Crystal record: Rh7In (Fm-3m)

The starting structure is a calculated one from the Alexandria database (agm002308806).

Method
The geometry is from r2SCAN (our DFT code, 500 eV cutoff) under symmetry constraints. Values from the hybrid HSE06 (our DFT code), PBEsol (our DFT code) and the machine-learned potential PET-OMat-S follow a separate relaxation.

Computing times, on virtual CPUs of a shared AMD EPYC server
Method | k-points | One run
r2SCAN (our DFT code) | 9×9×9 | 44 s on 1 CPU
r2SCAN (GPAW) | 9×9×9 | not given
PBEsol (our DFT code) | 9×9×9 | 23 s on 1 CPU
v2-sregTM (VASP) | 9×9×9 | not given
r2SCAN+SOC (our DFT code) | 9×9×9 | 67 s on 1 CPU
HSE06 (our DFT code) | 7×7×7 | 28 s on 8 CPUs
PET-OMat-S | n/a | 1.5 s on 1 CPU
One run is the wall time to compute the 8-atom cell from scratch, at fixed geometry with those k-points, plus any analysis of its bands, orbitals and charges, which differs between methods.

HSE06 tends to make a metal's bands too wide and its moments too large, so a GGA is often nearer to measurement. The density of states is a broadened average over interpolated bands, and can be 20% or more from the value at the Fermi level itself. A review of the runs doubts the density of states from HSE06 (our DFT code), as the k-mesh, or the interpolation on it, may be too coarse.

Structure
The crystal is cubic (Fm-3m). Its primitive cell in extended XYZ format, in Å:
8
Lattice="0 3.8567 3.8567 3.8567 0 3.8567 3.8567 3.8567 0" pbc="T T T"
Rh 0 0 0
Rh 0 1.928 1.928
Rh 1.928 3.857 1.928
Rh 3.857 1.928 1.928
Rh 1.928 0 1.928
Rh 1.928 1.928 3.857
Rh 1.928 1.928 0
In 3.857 3.857 3.857

Stability
At 0 K, PBEsol finds no imaginary vibration at the zone centre.

Properties
Property | r2SCAN | HSE06 | PBEsol | PET-OMat-S
Formation energy (eV/atom) | −0.099 | −0.133 | −0.070 | −0.066
Volume per atom (Å³) | 14.34 | 14.14 | 14.12 | 14.70
Bulk modulus (GPa) | n/a | 256 | 260 | 220
Density of states at E_F (states/eV per atom) | 1.01 | 0.80 | 1.03 | n/a
Shear modulus (GPa) | n/a | n/a | 137 | 113
Debye temperature from elasticity (K) | n/a | n/a | 458 | 418
Highest phonon at Γ (cm⁻¹) | n/a | 260 | 261 | 247

It has no band gap in r2SCAN, and the states at the Fermi level are mainly Rh d. It has none in HSE06 either. The tight-binding model GFN1-xTB has no result, as it failed a test of convergence.